Relaxed structures from a DFT study of Se on O's site in HfO2 (P21/c)

They can include metastable forms and reference structures, such as a clean host or a free molecule. Learned potentials proposed many of the starting structures, and made any amorphous part.

A periodic cell (Hf24O47Se, charge +1, atomic moments summing to 0.8 μB), relaxed in r2SCAN:
72
Lattice="5.9776 -5.1817 -5.2301 5.9776 5.1817 -5.2301 3.3847 0 10.4407" pbc="T T T"
O 8.481 0.875 -7.038
Hf 10.19 -0.204 -6.751
Hf 7.269 -2.772 -6.316
Hf 7.311 2.383 -6.34
O 8.993 -1.716 -6.048
O 10.725 1.33 -5.339
O 11.26 -1.277 -5.127
O 6.217 -1.247 -5.121
O 6.237 3.94 -5.149
O 8.004 -3.446 -4.368
O 7.985 1.792 -4.384
Hf 9.742 -2.374 -4.155
Hf 9.716 2.802 -4.124
Hf 11.977 0.198 -3.752
Hf 6.86 0.223 -3.718
O 8.588 -0.839 -3.459
O 5.374 -3.787 -2.748
O 10.384 1.299 -2.732
O 5.293 1.369 -2.74
O 10.899 -1.352 -2.533
O 5.731 -1.251 -2.529
O 5.813 3.854 -2.531
O 7.553 0.773 -1.778
O 12.717 0.788 -1.839
O 2.452 0.895 -1.806
Hf 9.327 -0.228 -1.557
Hf 14.462 -0.223 -1.594
Hf 4.157 -0.134 -1.545
Hf 6.245 -2.558 -1.05
Hf 6.474 2.363 -1.124
O 8.373 3.214 -0.965
Se 7.374 -4.801 -0.945
O 8.142 -1.812 -0.89
O 3.039 -1.697 -0.808
O 10.022 1.208 -0.119
O 4.873 1.29 -0.136
O 10.46 -1.275 0.079
O 5.298 -1.171 0.1
O 12.319 1.707 0.782
O 7.175 1.79 0.795
O 7.036 -3.229 0.955
Hf 8.944 2.781 1.038
Hf 8.889 -2.36 1.064
Hf 0.861 0.181 1.437
Hf 11.127 0.201 1.506
Hf 6.056 0.266 1.482
O 7.796 -0.765 1.717
O 7.751 4.304 1.741
O 2.649 -0.77 1.841
O 12.87 -0.846 1.785
O 9.521 -3.833 2.451
O 4.45 1.306 2.488
O 9.564 1.343 2.472
O 5.057 -1.423 2.647
O 10.039 -1.332 2.7
O 10.06 3.852 2.681
O 6.724 0.837 3.415
Hf 3.696 -0.309 3.681
Hf 8.47 -0.201 3.67
Hf 5.626 -2.893 4.106
Hf 5.601 2.407 4.127
O 7.332 -1.764 4.35
O 7.328 3.443 4.379
O 9.108 -3.936 5.066
O 4.079 1.237 5.093
O 9.117 1.262 5.074
O 4.593 -1.281 5.312
O 6.328 1.756 6.032
Hf 8.022 -2.356 6.275
Hf 8.038 2.809 6.283
Hf 5.147 0.238 6.731
O 6.852 -0.84 6.996

A periodic cell (Hf24O47Se, charge +3, atomic moments summing to 0.8 μB), relaxed in r2SCAN:
72
Lattice="5.9776 -5.1817 -5.2301 5.9776 5.1817 -5.2301 3.3847 0 10.4407" pbc="T T T"
O 8.472 0.848 -7.037
Hf 10.147 -0.257 -6.76
Hf 7.267 -2.777 -6.315
Hf 7.298 2.346 -6.339
O 9.026 -1.78 -6.007
O 10.682 1.254 -5.279
O 11.38 -1.228 -5.167
O 6.18 3.878 -5.157
O 6.245 -1.297 -5.075
O 7.957 1.784 -4.379
O 8.066 -3.526 -4.288
Hf 9.922 -2.369 -4.201
Hf 9.64 2.824 -4.071
Hf 6.844 0.217 -3.705
Hf 11.996 0.209 -3.727
O 8.631 -0.791 -3.496
O 5.289 1.337 -2.732
O 10.416 1.324 -2.719
O 5.372 -3.909 -2.648
O 5.705 -1.307 -2.468
O 10.93 -1.341 -2.539
O 5.808 3.851 -2.528
Se 8.219 -2.974 -2.313
O 12.776 0.911 -1.901
O 2.448 0.88 -1.771
O 7.637 0.866 -1.817
Hf 14.434 -0.24 -1.581
Hf 9.395 -0.13 -1.569
Hf 4.152 -0.152 -1.518
Hf 6.491 2.382 -1.129
Hf 6.054 -2.704 -0.952
O 3.02 -1.709 -0.756
O 8.043 -1.715 -0.848
O 8.178 3.552 -0.808
O 4.915 1.297 -0.153
O 10.022 1.263 -0.134
O 10.391 -1.284 0.07
O 5.262 -1.222 0.174
O 7.192 -3.577 0.573
O 7.237 1.714 0.749
O 12.344 1.659 0.791
Hf 8.916 -2.439 1.077
Hf 8.924 2.804 1.082
Hf 0.743 0.065 1.42
Hf 6.114 0.223 1.492
Hf 11.114 0.184 1.5
O 7.735 -0.976 1.79
O 12.831 -0.914 1.81
O 7.716 4.28 1.798
O 2.535 -0.78 1.94
O 4.622 1.258 2.433
O 9.531 -3.86 2.466
O 9.563 1.303 2.463
O 4.95 -1.39 2.739
O 10.06 -1.369 2.715
O 10.034 3.83 2.711
O 6.828 0.857 3.391
Hf 3.566 -0.318 3.725
Hf 8.497 -0.239 3.693
Hf 5.64 -2.84 4.15
Hf 5.619 2.353 4.094
O 7.268 3.471 4.413
O 7.322 -1.724 4.456
O 9.137 -3.955 5.105
O 3.992 1.238 5.051
O 9.116 1.222 5.087
O 4.551 -1.279 5.345
O 6.289 1.695 6.002
Hf 8.019 -2.369 6.323
Hf 7.99 2.75 6.287
Hf 5.139 0.196 6.759
O 6.827 -0.884 7.055

A periodic cell (Hf24O47Se, charge +6), relaxed in r2SCAN:
72
Lattice="5.9776 -5.1817 -5.2301 5.9776 5.1817 -5.2301 3.3847 0 10.4407" pbc="T T T"
O 8.526 0.915 -7.086
Hf 10.195 -0.213 -6.831
Hf 7.254 -2.763 -6.334
Hf 7.293 2.336 -6.335
O 9.024 -1.671 -5.978
O 11.483 -1.199 -5.266
O 10.696 1.252 -5.262
O 6.175 3.848 -5.177
O 6.229 -1.274 -5.103
Hf 10.083 -2.321 -4.43
O 7.984 1.663 -4.39
O 8.048 -3.44 -4.288
Hf 9.608 2.821 -4.056
Hf 6.741 0.22 -3.712
Hf 12.041 0.221 -3.706
O 8.494 -1.224 -3.316
O 5.301 1.291 -2.703
O 10.414 1.347 -2.7
O 5.485 -3.948 -2.628
Se 8.138 -2.754 -2.56
O 10.939 -1.287 -2.623
O 5.824 3.796 -2.579
O 5.786 -1.379 -2.475
O 7.694 0.811 -1.877
O 12.815 0.964 -1.939
O 2.499 0.914 -1.745
Hf 14.448 -0.231 -1.581
Hf 4.133 -0.206 -1.515
Hf 9.47 -0.082 -1.494
Hf 6.574 2.34 -1.165
Hf 6.081 -2.752 -0.903
O 8.224 -1.781 -0.948
O 8.207 3.496 -0.802
O 2.978 -1.691 -0.699
O 4.928 1.253 -0.068
O 10.046 1.259 -0.09
O 10.437 -1.282 0.093
O 5.266 -1.276 0.157
O 7.259 -3.606 0.508
O 12.385 1.637 0.747
O 7.25 1.675 0.72
Hf 8.97 -2.486 1.069
Hf 8.929 2.791 1.119
Hf 0.765 0.004 1.389
Hf 6.186 0.127 1.446
Hf 11.133 0.208 1.531
O 7.752 -0.973 1.721
O 12.824 -0.92 1.819
O 7.733 4.277 1.803
O 2.528 -0.757 1.985
O 9.572 -3.852 2.495
O 9.53 1.299 2.502
O 4.924 -1.297 2.722
O 10.014 -1.339 2.73
O 3.787 1.686 2.711
O 10.05 3.831 2.719
O 6.535 0.873 3.287
Hf 8.462 -0.214 3.689
Hf 3.542 -0.35 3.821
Hf 5.66 -2.818 4.154
Hf 5.597 2.449 4.195
O 7.253 3.497 4.435
O 7.302 -1.672 4.455
O 9.163 -3.95 5.101
O 4.019 1.189 5.145
O 9.061 1.219 5.097
O 4.563 -1.314 5.363
O 6.307 1.688 6.006
Hf 8.036 -2.394 6.301
Hf 7.992 2.751 6.299
Hf 5.159 0.177 6.781
O 6.863 -0.91 7.089

A periodic cell (Hf24O47Se, charge +5, atomic moments summing to 0.8 μB), relaxed in r2SCAN:
72
Lattice="5.9776 -5.1817 -5.2301 5.9776 5.1817 -5.2301 3.3847 0 10.4407" pbc="T T T"
O 8.514 0.884 -7.062
Hf 10.173 -0.251 -6.786
Hf 7.262 -2.754 -6.325
Hf 7.291 2.334 -6.346
O 9.031 -1.725 -5.952
O 10.674 1.243 -5.254
O 11.447 -1.224 -5.213
O 6.169 3.855 -5.171
O 6.24 -1.28 -5.079
O 7.983 1.68 -4.397
Hf 10.078 -2.417 -4.328
O 8.047 -3.443 -4.241
Hf 9.608 2.815 -4.046
Hf 6.731 0.247 -3.716
Hf 12.015 0.215 -3.717
O 8.457 -1.159 -3.318
O 5.277 1.314 -2.741
O 10.402 1.316 -2.712
O 5.479 -3.933 -2.611
O 10.879 -1.313 -2.585
O 5.814 3.816 -2.562
Se 8.112 -2.686 -2.492
O 5.725 -1.338 -2.455
O 7.683 0.858 -1.888
O 12.796 0.95 -1.936
O 2.464 0.903 -1.747
Hf 14.438 -0.234 -1.581
Hf 4.123 -0.185 -1.516
Hf 9.447 -0.072 -1.488
Hf 6.556 2.367 -1.162
Hf 6.028 -2.714 -0.881
O 8.103 -1.679 -0.891
O 8.206 3.526 -0.81
O 2.99 -1.704 -0.715
O 4.951 1.269 -0.168
O 10.045 1.282 -0.1
O 10.41 -1.272 0.078
O 5.235 -1.239 0.195
O 7.224 -3.599 0.506
O 7.236 1.694 0.737
O 12.384 1.633 0.771
Hf 8.936 -2.441 1.071
Hf 8.923 2.806 1.103
Hf 0.751 0.017 1.399
Hf 6.11 0.207 1.515
Hf 11.132 0.194 1.522
O 7.713 -0.982 1.773
O 12.822 -0.929 1.835
O 7.706 4.27 1.808
O 2.53 -0.754 1.966
O 9.546 -3.853 2.463
O 4.504 1.307 2.456
O 9.562 1.301 2.478
O 4.953 -1.38 2.746
O 10.043 -1.356 2.716
O 10.033 3.834 2.715
O 6.775 0.863 3.373
Hf 8.478 -0.228 3.681
Hf 3.588 -0.326 3.759
Hf 5.598 2.381 4.104
Hf 5.667 -2.823 4.159
O 7.236 3.504 4.422
O 7.323 -1.704 4.472
O 3.964 1.255 5.035
O 9.167 -3.949 5.106
O 9.085 1.228 5.087
O 4.561 -1.273 5.358
O 6.27 1.69 5.988
Hf 8.027 -2.386 6.316
Hf 7.961 2.753 6.273
Hf 5.144 0.193 6.771
O 6.834 -0.901 7.078

A periodic cell (Hf24O47Se, charge +6), relaxed in r2SCAN:
72
Lattice="5.9776 -5.1817 -5.2301 5.9776 5.1817 -5.2301 3.3847 0 10.4407" pbc="T T T"
O 8.549 0.892 -7.049
Hf 10.211 -0.176 -6.82
Hf 7.333 -2.773 -6.305
Hf 7.303 2.351 -6.324
O 9.221 -1.722 -5.94
O 11.858 -0.887 -5.301
O 10.707 1.361 -5.222
O 6.197 3.903 -5.18
O 6.279 -1.283 -5.113
O 7.959 1.794 -4.358
O 8.001 -3.486 -4.318
Hf 9.638 -2.487 -4.082
Hf 9.648 2.846 -4.146
Hf 6.872 0.183 -3.725
Hf 11.607 0.34 -3.474
O 8.617 -0.847 -3.407
O 5.286 1.304 -2.749
O 10.897 -1.344 -2.566
O 10.225 1.387 -2.572
O 5.873 3.788 -2.556
O 5.652 -3.927 -2.54
O 5.735 -1.319 -2.521
O 12.73 0.831 -1.894
O 2.484 0.908 -1.813
O 7.547 0.747 -1.73
Hf 9.244 -0.303 -1.47
Hf 4.161 -0.153 -1.548
Hf 14.509 -0.167 -1.53
Hf 6.42 2.265 -1.189
Hf 6.239 -2.568 -1.008
O 8.137 -1.954 -0.876
O 8.264 3.429 -0.848
O 2.97 -1.637 -0.733
Se 7.546 5.014 -0.159
O 10.039 1.172 -0.055
O 4.915 1.371 -0.108
O 10.452 -1.344 0.079
O 5.311 -1.163 0.088
O 7.131 -3.664 0.722
O 12.402 1.633 0.807
O 7.246 1.8 0.793
Hf 8.978 -2.424 1.085
Hf 9.07 2.6 1.097
Hf 0.847 0.07 1.413
O 7.862 4.446 1.437
Hf 11.179 0.126 1.524
Hf 6.153 0.261 1.466
O 7.798 -0.914 1.716
O 12.921 -0.89 1.795
O 2.625 -0.727 1.999
O 9.537 -3.863 2.499
O 9.613 1.248 2.512
O 4.512 1.293 2.496
O 5.123 -1.446 2.637
O 10.109 -1.377 2.711
O 9.963 3.81 2.678
O 6.756 0.787 3.403
Hf 3.848 -0.309 3.584
Hf 8.504 -0.25 3.692
Hf 5.655 2.378 4.121
Hf 5.67 -2.862 4.227
O 7.323 3.453 4.286
O 7.364 -1.769 4.443
O 9.149 -3.951 5.105
O 3.967 1.129 5.108
O 9.12 1.223 5.078
O 4.604 -1.353 5.307
O 6.297 1.717 5.989
Hf 8.069 -2.364 6.299
Hf 8.045 2.735 6.256
Hf 5.161 0.186 6.751
O 6.834 -0.911 7.051

A periodic cell (Hf24O47Se, charge +5, atomic moments summing to 0.8 μB), relaxed in r2SCAN:
72
Lattice="5.9776 -5.1817 -5.2301 5.9776 5.1817 -5.2301 3.3847 0 10.4407" pbc="T T T"
O 8.532 0.91 -7.036
Hf 10.19 -0.213 -6.75
Hf 7.293 -2.768 -6.297
Hf 7.286 2.368 -6.329
O 9.025 -1.727 -6.023
O 10.752 1.339 -5.257
O 6.204 3.93 -5.161
O 6.227 -1.26 -5.095
O 11.301 -1.213 -5.116
O 8.011 -3.472 -4.351
O 7.961 1.805 -4.373
Hf 9.693 -2.395 -4.146
Hf 9.652 2.848 -4.139
Hf 6.851 0.221 -3.713
Hf 11.607 0.253 -3.569
O 8.593 -0.816 -3.427
O 5.262 1.363 -2.74
O 5.611 -3.864 -2.586
O 10.25 1.372 -2.632
O 5.717 -1.271 -2.508
O 10.85 -1.329 -2.495
O 5.866 3.871 -2.49
O 12.695 0.806 -1.908
O 2.437 0.889 -1.818
O 7.533 0.812 -1.732
Hf 9.233 -0.256 -1.487
Hf 4.136 -0.142 -1.542
Hf 14.477 -0.141 -1.534
Hf 6.358 2.333 -1.137
Hf 6.244 -2.555 -1.029
O 8.137 -1.91 -0.887
O 8.208 3.48 -0.849
O 2.974 -1.643 -0.742
Se 7.612 5.165 -0.204
O 10.006 1.217 -0.079
O 4.869 1.299 -0.125
O 10.449 -1.288 0.101
O 5.307 -1.19 0.095
O 7.174 -3.573 0.748
O 12.367 1.657 0.789
O 7.21 1.821 0.806
Hf 8.974 -2.367 1.096
Hf 9.037 2.643 1.072
Hf 0.85 0.127 1.413
O 7.765 4.477 1.41
Hf 11.172 0.164 1.539
Hf 6.117 0.271 1.459
O 7.778 -0.869 1.713
O 12.908 -0.866 1.803
O 2.627 -0.722 1.988
O 9.506 -3.85 2.472
O 4.492 1.329 2.472
O 9.587 1.284 2.503
O 5.101 -1.432 2.635
O 10.063 -1.349 2.717
O 9.92 3.836 2.662
O 6.718 0.798 3.41
Hf 3.839 -0.267 3.586
Hf 8.476 -0.229 3.698
Hf 5.634 2.408 4.122
Hf 5.655 -2.873 4.182
O 7.326 3.464 4.291
O 7.345 -1.772 4.416
O 9.103 -3.943 5.109
O 4.045 1.208 5.094
O 9.108 1.249 5.078
O 4.575 -1.318 5.293
O 6.309 1.746 6.002
Hf 8.048 -2.356 6.308
Hf 8.033 2.779 6.267
Hf 5.154 0.213 6.742
O 6.818 -0.894 7.033

A periodic cell (Hf24O47Se, charge +3, atomic moments summing to 0.8 μB), relaxed in r2SCAN:
72
Lattice="5.9776 -5.1817 -5.2301 5.9776 5.1817 -5.2301 3.3847 0 10.4407" pbc="T T T"
O 8.504 0.897 -7.04
Hf 10.168 -0.231 -6.731
Hf 7.26 -2.788 -6.323
Hf 7.296 2.375 -6.337
O 8.969 -1.731 -6.044
O 10.781 1.302 -5.304
O 6.223 3.924 -5.163
O 6.21 -1.258 -5.117
O 11.203 -1.328 -5.1
O 7.982 -3.476 -4.374
O 7.983 1.79 -4.391
Hf 9.68 -2.391 -4.146
Hf 9.699 2.808 -4.135
Hf 11.814 0.139 -3.656
Hf 6.846 0.232 -3.725
O 8.569 -0.83 -3.448
O 5.525 -3.824 -2.676
O 10.335 1.32 -2.707
O 5.263 1.369 -2.738
O 5.727 -1.259 -2.525
O 10.856 -1.339 -2.502
O 5.836 3.882 -2.49
O 12.716 0.85 -1.894
O 7.556 0.846 -1.789
O 2.442 0.882 -1.819
Hf 4.133 -0.164 -1.55
Hf 14.448 -0.2 -1.599
Hf 9.277 -0.209 -1.535
Hf 6.264 -2.573 -1.074
Hf 6.351 2.328 -1.12
O 8.147 -1.845 -0.918
O 8.16 3.481 -0.903
O 3.015 -1.685 -0.771
Se 7.497 -5.031 -0.505
O 4.846 1.243 -0.129
O 9.98 1.261 -0.118
O 5.332 -1.228 0.089
O 10.46 -1.244 0.087
O 7.212 -3.494 0.719
O 7.208 1.744 0.749
O 12.334 1.685 0.775
Hf 8.976 -2.35 1.054
Hf 8.955 2.758 1.083
Hf 0.84 0.138 1.399
Hf 11.144 0.208 1.518
Hf 6.087 0.251 1.456
O 7.758 -0.88 1.722
O 12.877 -0.853 1.809
O 7.678 4.267 1.758
O 2.63 -0.745 1.911
O 9.522 -3.841 2.433
O 4.474 1.322 2.466
O 9.561 1.325 2.476
O 5.054 -1.421 2.645
O 10.045 -1.334 2.701
O 10.02 3.845 2.671
O 6.739 0.845 3.379
Hf 3.76 -0.236 3.622
Hf 8.469 -0.222 3.678
Hf 5.62 -2.873 4.133
Hf 5.633 2.414 4.117
O 7.311 -1.74 4.398
O 7.311 3.485 4.388
O 9.082 -3.943 5.07
O 4.115 1.265 5.069
O 9.112 1.254 5.072
O 4.535 -1.28 5.293
O 6.339 1.744 6.014
Hf 8.037 -2.364 6.282
Hf 8.027 2.808 6.282
Hf 5.157 0.228 6.723
O 6.831 -0.88 7.01

A periodic cell (Hf24O47Se, charge +2), relaxed in r2SCAN:
72
Lattice="5.9776 -5.1817 -5.2301 5.9776 5.1817 -5.2301 3.3847 0 10.4407" pbc="T T T"
O 8.497 0.898 -7.04
Hf 10.18 -0.22 -6.729
Hf 7.265 -2.781 -6.328
Hf 7.304 2.387 -6.344
O 8.979 -1.724 -6.05
O 10.758 1.314 -5.322
O 6.237 3.937 -5.156
O 11.225 -1.323 -5.111
O 6.216 -1.245 -5.132
O 7.984 -3.455 -4.372
O 7.985 1.804 -4.39
Hf 9.704 -2.394 -4.153
Hf 9.71 2.81 -4.135
Hf 11.881 0.114 -3.674
Hf 6.857 0.235 -3.732
O 8.586 -0.824 -3.471
O 5.462 -3.795 -2.725
O 10.37 1.311 -2.728
O 5.284 1.378 -2.739
O 10.871 -1.347 -2.512
O 5.734 -1.247 -2.541
O 5.834 3.897 -2.498
O 12.739 0.862 -1.895
O 7.555 0.811 -1.8
O 2.451 0.89 -1.815
Hf 4.154 -0.151 -1.55
Hf 9.292 -0.209 -1.552
Hf 14.454 -0.221 -1.598
Hf 6.263 -2.587 -1.103
Hf 6.416 2.354 -1.13
O 8.228 3.375 -0.962
O 8.16 -1.826 -0.927
O 3.029 -1.682 -0.785
Se 7.478 -4.866 -0.538
O 9.999 1.25 -0.132
O 4.854 1.256 -0.131
O 5.332 -1.219 0.084
O 10.473 -1.239 0.082
O 7.171 -3.398 0.73
O 7.205 1.731 0.743
O 12.336 1.7 0.768
Hf 8.982 -2.331 1.043
Hf 8.928 2.782 1.053
Hf 0.842 0.162 1.414
Hf 11.145 0.225 1.509
Hf 6.066 0.251 1.457
O 7.763 -0.863 1.721
O 12.874 -0.842 1.813
O 2.633 -0.732 1.887
O 7.662 4.186 1.855
O 9.523 -3.832 2.422
O 4.465 1.312 2.471
O 9.564 1.339 2.462
O 5.044 -1.414 2.65
O 10.051 -1.324 2.692
O 10.046 3.858 2.673
O 6.753 0.863 3.374
Hf 3.713 -0.256 3.66
Hf 8.476 -0.206 3.666
Hf 5.621 -2.872 4.117
Hf 5.641 2.411 4.119
O 7.313 -1.728 4.378
O 7.306 3.502 4.438
O 9.096 -3.932 5.059
O 4.139 1.278 5.069
O 9.117 1.268 5.066
O 4.549 -1.271 5.301
O 6.354 1.747 6.025
Hf 8.038 -2.352 6.267
Hf 8.037 2.822 6.299
Hf 5.16 0.236 6.723
O 6.843 -0.863 7.004

A periodic cell (Hf24O47Se, charge +1, atomic moments summing to 0.8 μB), relaxed in r2SCAN:
72
Lattice="5.9776 -5.1817 -5.2301 5.9776 5.1817 -5.2301 3.3847 0 10.4407" pbc="T T T"
O 8.474 0.875 -7.049
Hf 10.159 -0.224 -6.748
Hf 7.268 -2.795 -6.335
Hf 7.3 2.368 -6.348
O 8.996 -1.723 -6.023
O 10.729 1.28 -5.31
O 6.196 3.911 -5.153
O 6.231 -1.287 -5.072
O 11.325 -1.232 -5.129
O 8.119 -3.639 -4.577
O 7.987 1.766 -4.442
Hf 9.772 -2.379 -4.155
Hf 9.667 2.812 -4.091
Hf 6.857 0.24 -3.707
Hf 11.952 0.213 -3.715
O 8.598 -0.793 -3.472
O 5.339 -3.856 -2.672
O 10.403 1.337 -2.725
O 5.283 1.376 -2.743
O 5.705 -1.256 -2.465
O 10.875 -1.334 -2.504
O 5.809 3.898 -2.512
Se 8.181 -3.357 -2.152
O 2.472 0.927 -1.876
O 12.747 0.892 -1.87
O 7.643 0.977 -1.88
Hf 14.429 -0.219 -1.577
Hf 9.301 -0.189 -1.541
Hf 4.144 -0.125 -1.526
Hf 6.446 2.41 -1.117
Hf 6.135 -2.62 -0.955
O 3.016 -1.684 -0.791
O 8.144 3.579 -0.778
O 7.934 -1.415 -0.598
O 4.907 1.313 -0.171
O 10.001 1.247 -0.134
O 10.418 -1.296 0.09
O 5.23 -1.185 0.187
O 7.16 -3.517 0.682
O 7.253 1.698 0.731
O 12.32 1.677 0.798
Hf 8.868 -2.363 1.074
Hf 8.915 2.818 1.085
Hf 0.79 0.145 1.422
Hf 6.115 0.235 1.493
Hf 11.106 0.194 1.504
O 12.832 -0.887 1.808
O 7.688 4.278 1.81
O 7.698 -0.976 1.929
O 2.54 -0.875 1.906
O 4.664 1.289 2.414
O 9.512 -3.841 2.468
O 9.557 1.327 2.47
O 4.961 -1.383 2.738
O 10.052 -1.329 2.715
O 10.025 3.858 2.704
O 6.841 0.892 3.407
Hf 3.53 -0.33 3.713
Hf 8.484 -0.237 3.73
Hf 5.61 -2.847 4.148
Hf 5.606 2.366 4.097
O 7.273 3.487 4.412
O 7.295 -1.718 4.474
O 9.096 -3.932 5.1
O 4.053 1.214 5.094
O 9.121 1.253 5.093
O 4.533 -1.302 5.35
O 6.325 1.712 5.994
Hf 8.009 -2.358 6.334
Hf 8.003 2.792 6.285
Hf 5.131 0.228 6.725
O 6.822 -0.868 7.033

A periodic cell (Hf48O95Se), relaxed in r2SCAN:
144
Lattice="-4.249 10.3634 -5.2171 -4.249 -10.3634 -5.2171 -6.8419 0 10.4537" pbc="T T T"
Hf -7.606 0.159 -8.954
O -8.73 -1.424 -7.773
O -6.892 -4.403 -6.997
Hf -10.218 -0.193 -6.746
Se -7.127 0.468 -6.382
Hf -7.979 -2.824 -6.323
Hf -8.215 2.647 -6.193
O -6.077 -1.996 -6.129
O -6.367 3.47 -6
O -4.487 -9.131 -5.34
O -4.433 -3.989 -5.307
O -4.412 1.224 -5.318
O -9.709 1.334 -5.3
O -4.489 6.429 -5.337
O -9.15 -1.262 -5.105
O -7.3 -3.424 -4.396
Hf -5.558 -2.395 -4.153
Hf -5.596 -7.549 -4.133
Hf -10.684 -2.35 -4.136
O -7.484 2.022 -4.117
Hf -5.626 2.821 -4.097
Hf -5.579 7.972 -4.133
Hf -3.347 -4.973 -3.683
Hf -8.489 -4.949 -3.711
Hf -3.329 0.228 -3.681
Hf -8.442 0.255 -3.732
Hf -3.355 5.37 -3.698
Hf -8.461 5.45 -3.652
O -6.715 -0.835 -3.475
O -6.768 -6.02 -3.427
O -11.863 -0.858 -3.4
O -6.697 4.435 -3.437
O -4.931 -8.98 -2.754
O -10.054 -3.835 -2.727
O -4.927 -3.827 -2.723
O -10.055 1.333 -2.695
O -4.932 1.332 -2.729
O -4.903 6.49 -2.727
O -4.491 -6.435 -2.48
O -9.542 -1.321 -2.506
O -4.422 -1.327 -2.506
O -4.447 3.823 -2.502
O -9.547 3.852 -2.467
O -7.767 -4.288 -1.811
O -2.618 -4.318 -1.786
O -7.754 0.797 -1.764
O -12.841 0.856 -1.763
O -2.611 0.861 -1.799
O -7.726 6.061 -1.769
Hf -6.08 -5.321 -1.523
Hf -11.107 -0.214 -1.515
Hf -6.007 -0.22 -1.533
Hf -5.992 4.985 -1.525
Hf -8.919 -2.774 -1.084
Hf -3.788 -2.787 -1.091
Hf -8.877 2.36 -1.1
Hf -3.79 2.368 -1.089
Hf -8.894 7.577 -1.063
O -7.189 -6.881 -0.797
O -12.283 -1.744 -0.796
O -7.171 -1.74 -0.823
O -2.055 -1.728 -0.815
O -7.161 3.444 -0.836
O -2.055 3.427 -0.823
O -7.187 8.669 -0.809
O -10.467 -3.922 -0.109
O -5.367 -3.88 -0.118
O -10.456 1.259 -0.096
O -5.358 1.256 -0.123
O -10.458 6.43 -0.095
O -5.333 6.447 -0.125
O -9.972 -6.43 0.123
O -9.975 -1.248 0.105
O -4.868 -1.241 0.109
O -9.975 3.914 0.139
O -4.864 3.933 0.108
O -4.958 -6.33 0.17
O -8.191 -8.617 0.838
O -13.277 -3.461 0.841
O -8.159 -3.453 0.816
O -3.077 -3.41 0.826
O -8.142 1.739 0.811
O -3.062 1.738 0.808
O -8.156 6.913 0.822
O -13.277 1.7 0.886
Hf -6.476 -7.565 1.136
Hf -11.549 -2.392 1.09
Hf -6.433 -2.37 1.081
Hf -11.546 2.786 1.112
Hf -6.421 2.811 1.079
Hf -9.325 -4.968 1.531
Hf -9.286 0.222 1.498
Hf -4.211 0.216 1.531
Hf -9.32 5.394 1.531
O -7.623 -6.048 1.838
O -12.652 -0.843 1.82
O -7.577 -0.842 1.786
O -2.485 -0.842 1.792
O -12.729 4.292 1.839
O -7.599 4.315 1.798
O -10.901 -3.886 2.514
O -5.79 -3.835 2.513
O -10.875 1.285 2.52
O -5.781 1.344 2.497
O -10.894 6.498 2.514
O -10.403 -6.537 2.75
O -10.275 -1.432 2.684
O -5.292 -1.329 2.73
O -10.417 3.82 2.742
O -5.293 3.854 2.723
O -10.404 9.012 2.74
O -8.57 -4.352 3.435
O -8.592 0.842 3.432
O -3.464 0.876 3.423
O -8.589 6.028 3.434
Hf -11.974 -5.422 3.713
Hf -6.848 -5.419 3.726
Hf -11.676 -0.337 3.727
Hf -6.86 -0.221 3.705
Hf -11.983 4.957 3.716
Hf -6.856 4.966 3.696
Hf -4.64 2.375 4.133
Hf -9.752 7.54 4.145
Hf -9.765 -8 4.168
Hf -9.708 -2.881 4.159
Hf -9.738 2.377 4.167
O -8.008 -1.755 4.414
O -8.023 3.453 4.419
O -8.04 -6.924 4.452
O -6.214 1.253 5.105
O -10.863 3.914 5.341
O -10.831 9.09 5.337
O -10.841 -6.474 5.372
O -10.739 -1.292 5.356
O -5.724 -1.253 5.351
O -8.984 -3.487 6.055
O -8.985 1.729 6.055
Hf -7.283 -2.382 6.321
Hf -7.276 2.803 6.32
Hf -5.081 0.214 6.761
O -8.454 -0.868 7.03
O -8.46 4.309 7.024
O -6.642 1.325 7.729
Hf -7.727 -0.225 8.92
